Rb2Fe2P2O9 (P-1)

The starting structure is that of Cs2Al2P2O9 (P-1), with Al replaced by Fe, and Cs replaced by Rb.

VASP relaxed the atoms and the lattice in PBE+U, with PBE PAW potentials (O, P, Fe_pv, Rb_sv), a 520 eV cutoff, Gaussian smearing of 0.05 eV, U = 5.3 eV on Fe d and 5×4×3 k-points along the computed cell's own vectors. r2SCAN was run once at that geometry, with no U, from the same starting spins. The spins are collinear and spin–orbit coupling is left out, so no moment has an orbital part. An atom's moment is the part within a sphere round it, so the atoms' moments needn't add up to the cell's. In a test, such moments on V to Ni lay typically 0.2 to 0.4 μB from measured ordered moments. In a test, a search of spin orders like the one below ended with antiparallel spins for three in four known antiferromagnets, and with parallel ones for seven in eight ferromagnets.

Computing times, on virtual CPUs of a shared server
Method | k-points | Work | Runs | Total CPU time
PBE+U (VASP) | 5×4×3 | 1 cell of 15 atoms, relaxed | 33 | 8.6 h
r2SCAN (VASP) | 5×4×3 | 1 cell of 15 atoms, fixed geometry | 1 | 46 min
A total includes any relaxation, mostly from another method's geometry, and further runs for band edges, spin states, other properties or references, whose cells and meshes can differ.

The atoms moved far, or the cell changed much in shape, as it relaxed. So its bonds may not be those of the starting structure. The PBE+U formation energy is against the pure elements, each relaxed by the same method but with no U on Fe. It includes the fitted corrections of Wang et al. (2021) that the Materials Project uses: −0.687 eV for each O and −2.256 eV for each Fe. In a test on known compounds, such values lay typically 0.05 eV per atom from measured enthalpies, and over 0.18 in one case of ten. It doesn't show whether the crystal is stable against other compounds.

Property | Method and value
Net spin moment of the 15-atom cell | PBE+U gives 0.00 μB, r2SCAN gives 0.00 μB
Formation energy | PBE+U gives −2.393 eV/atom
Volume | PBE+U gives 18.45 Å³ per atom

In PBE+U the state given has antiparallel spins that cancel, and a gap at the computed k-points. Its spins started with sizes of 5 μB on Fe. The crystal was first relaxed from a start with parallel spins, and one other pattern of signs was then tried at that geometry. That lay 120 meV per atom of Fe below the first state, so it was relaxed in its turn and is the one given. The first had parallel spins, with a net moment of 10.00 μB for this cell. An order that wasn't tried may lie lower. The relaxation kept the symmetry of the atoms and their starting spins. Any distortions of under 0.02 Å were then averaged out.

The crystal is triclinic (P-1). Its 15-atom cell in extended XYZ format, in Å:
15
Lattice="5.1947 0.3376 -0.4177 -1.9185 6.6424 -0.136 -3.2455 -2.3213 8.2261" pbc="T T T"
O -1.031 4.453 1.795
O 0.979 3.762 3.158
O -1.203 -0.608 6.581
O -0.619 1.863 6.827
O 1.061 0.206 5.878
O 0.649 2.796 0.846
O -0.949 0.896 4.514
O 0 0 0
O 1.234 5.266 1.091
P -0.46 0.604 5.916
P 0.491 4.054 1.757
Fe -2.829 -0.678 7.588
Fe 2.86 5.337 0.084
Rb 1.644 0.825 2.954
Rb -1.614 3.834 4.718

Spin moments in μB, in the same order of atoms:
PBE+U: −0.09 −0.01 0.09 −0.09 0.09 0.09 0.01 0.00 −0.09 0.00 0.00 4.21 −4.21 0.00 0.00
r2SCAN: −0.12 −0.01 0.12 −0.12 0.12 0.12 0.01 0.00 −0.12 0.00 0.00 3.99 −3.99 0.00 0.00